Relaxed structures: Ge3Si3N8

A uniaxial stress strained Ge3Si3N8 along [001]. Positive strain is tensile. The atoms and the rest of the lattice relaxed, so that the only stress is the imposed one.

Ge3Si3N8 (C2), relaxed in PBEsol (GPAW):
{"group": "C2", "cell": {"a": 9.399, "b": 6.664, "c": 6.601, "beta": 134.46}, "sites": [["Ge", "2a", 0, 0.8846, 0], ["Ge", "4c", 0.1205, 0.4972, 0.8714], ["N", "4c", 0.036, 0.7241, 0.2602], ["N", "4c", 0.0364, 0.2676, 0.3199], ["N", "4c", 0.2164, 0.9675, 0.7377], ["N", "4c", 0.2257, 0.0408, 0.203], ["Si", "2b", 0, 0.1169, 0.5], ["Si", "4c", 0.2488, 0.752, 0.6195]]}

Ge3Si3N8 (C2), -1.5% uniaxial strain along [001], relaxed in PBEsol (GPAW):
{"group": "C2", "cell": {"a": 9.357, "b": 6.696, "c": 6.504, "beta": 133.86}, "sites": [["Ge", "2a", 0, 0.8863, 0], ["Ge", "4c", 0.1191, 0.4973, 0.8703], ["N", "4c", 0.0358, 0.7235, 0.2606], ["N", "4c", 0.0362, 0.2681, 0.3187], ["N", "4c", 0.2156, 0.9676, 0.7362], ["N", "4c", 0.2255, 0.0404, 0.2035], ["Si", "2b", 0, 0.116, 0.5], ["Si", "4c", 0.2486, 0.7519, 0.6191]]}

Ge3Si3N8 (C2), -3% uniaxial strain along [001], relaxed in PBEsol (GPAW):
{"group": "C2", "cell": {"a": 9.314, "b": 6.729, "c": 6.405, "beta": 133.24}, "sites": [["Ge", "2a", 0, 0.888, 0], ["Ge", "4c", 0.1178, 0.4973, 0.8694], ["N", "4c", 0.0356, 0.7229, 0.261], ["N", "4c", 0.036, 0.2686, 0.3172], ["N", "4c", 0.2148, 0.9678, 0.7345], ["N", "4c", 0.2253, 0.0398, 0.2043], ["Si", "2b", 0, 0.1152, 0.5], ["Si", "4c", 0.2483, 0.7519, 0.6188]]}

Ge3Si3N8 (C2), -4.5% uniaxial strain along [001], relaxed in PBEsol (GPAW):
{"group": "C2", "cell": {"a": 9.272, "b": 6.761, "c": 6.306, "beta": 132.62}, "sites": [["Ge", "2a", 0, 0.8896, 0], ["Ge", "4c", 0.1165, 0.4973, 0.8685], ["N", "4c", 0.0352, 0.7224, 0.2615], ["N", "4c", 0.0356, 0.2691, 0.3154], ["N", "4c", 0.214, 0.9682, 0.7328], ["N", "4c", 0.2251, 0.0391, 0.2053], ["Si", "2b", 0, 0.1144, 0.5], ["Si", "4c", 0.2481, 0.7519, 0.6184]]}

Ge3Si3N8 (C2), -4.5% uniaxial strain along [001], other dimensions held, relaxed in PBEsol (GPAW):
{"group": "C2", "cell": {"a": 9.194, "b": 6.663, "c": 6.306, "beta": 133.17}, "sites": [["Ge", "2a", 0, 0.8895, 0], ["Ge", "4c", 0.1168, 0.4971, 0.8685], ["N", "4c", 0.0322, 0.7259, 0.2606], ["N", "4c", 0.033, 0.2658, 0.3111], ["N", "4c", 0.2175, 0.9705, 0.7342], ["N", "4c", 0.2286, 0.0368, 0.2113], ["Si", "2b", 0, 0.1143, 0.5], ["Si", "4c", 0.2483, 0.7521, 0.6185]]}
